Crystal record: Mg2MnAs2O8 (P-1)

This crystal was built from Mg2CuAs2O8 (P-1) by replacing Cu by Mn.

Method
The geometry is from PBEsol (VASP, 520 eV cutoff) under symmetry constraints. Single-point runs followed with the hybrid HSE06 (VASP). Values from the machine-learned potential PET-OMat-S follow a separate relaxation.

Computing times, on virtual CPUs of a shared Intel Xeon server
Method | k-points | One run
PBEsol (VASP) | 5×5×4 | not given
r2SCAN (VASP) | 5×5×4 | not given
HSE06 (VASP) | 3×3×2 | not given
PET-OMat-S | n/a | under 1 s on 1 CPU
PBEsol+DMFT (w2dynamics) | 8×8×6 | 13 min on 8 CPUs
One run is the wall time to compute the 13-atom cell from scratch, at fixed geometry with those k-points, plus any analysis of its bands, orbitals and charges, which differs between methods. DMFT's k-points and times are for primitive cells, which can have fewer atoms, and one run covers its bands and all the iterations of its loop.

A machine-learned potential finds that this structure, once disturbed, distorts and gains at least 6 meV per atom. The formation energy's elemental references include antiferromagnetic fcc Mn. The spins were started parallel, and another order may lie lower.

Properties
Property | Method and value
Band gap (eV) | PBEsol gives 0.74, HSE06 gives 3.15
Formation energy (eV/atom) | PBEsol gives −1.837
Spin moment per atom (μB) | PBEsol gives 0.38, HSE06 gives 0.38
Volume per atom (Å³) | PBEsol gives 12.43, PET-OMat-S gives 13.04
Bulk modulus (GPa) | PET-OMat-S gives 69

In PBEsol the valence edge is mainly Mn d and O p. The hybrid MN12-SX in the program VASP has no result, as it failed a test of convergence. Dynamical mean-field theory (PBEsol+DMFT in w2dynamics; U = 6.8 eV and J = 0.76 eV on Mn d; a static U of 2 eV on As p and 8 eV on O p) describes the paramagnet at 600 K. Such results depend on U and J, and a gap is typically 0.6 eV off. The paramagnet is an insulator, whose states are 64% Mn d just below the gap and 8% just above. It has a gap of about 3.1 eV and unscreened d moments of up to 4.8 μB.

Stability
At 0 K, PET-OMat-S finds it unstable, with imaginary vibration at the zone centre (down to 72i cm⁻¹).

Structure
Triclinic, P-1 (No. 2), with a = 5.287 Å, b = 5.296 Å, c = 6.600 Å, α = 72.3°, β = 87.3°, γ = 67.1°
O 2i (0.885, 0.283, 0.327), 2i (0.244, 0.209, 0.008), 2i (0.329, 0.610, 0.174), 2i (0.405, 0.170, 0.614)
Mg 2i (0.282, 0.229, 0.312)
Mn 1a (0, 0, 0)
As 2i (0.642, 0.621, 0.222)